Relaxed structures: RuNi2Si6

In RuNi2Si6, every Si atom was replaced by Al or Ge. Each began in the structure of RuNi2Si6, and the atoms and the lattice relaxed within its symmetry.

RuNi2Ge6 (P-3m1), held on the lattice of RuNi2Si6, relaxed in PBEsol (VASP):
{"group": "P-3m1", "cell": {"a": 3.853, "c": 9.523}, "sites": [["Ge", "2c", 0, 0, 0.2574], ["Ge", "2d", "1/3", "2/3", 0.0956], ["Ge", "2d", "1/3", "2/3", 0.5847], ["Ni", "2d", "1/3", "2/3", 0.3417], ["Ru", "1a", 0, 0, 0]]}
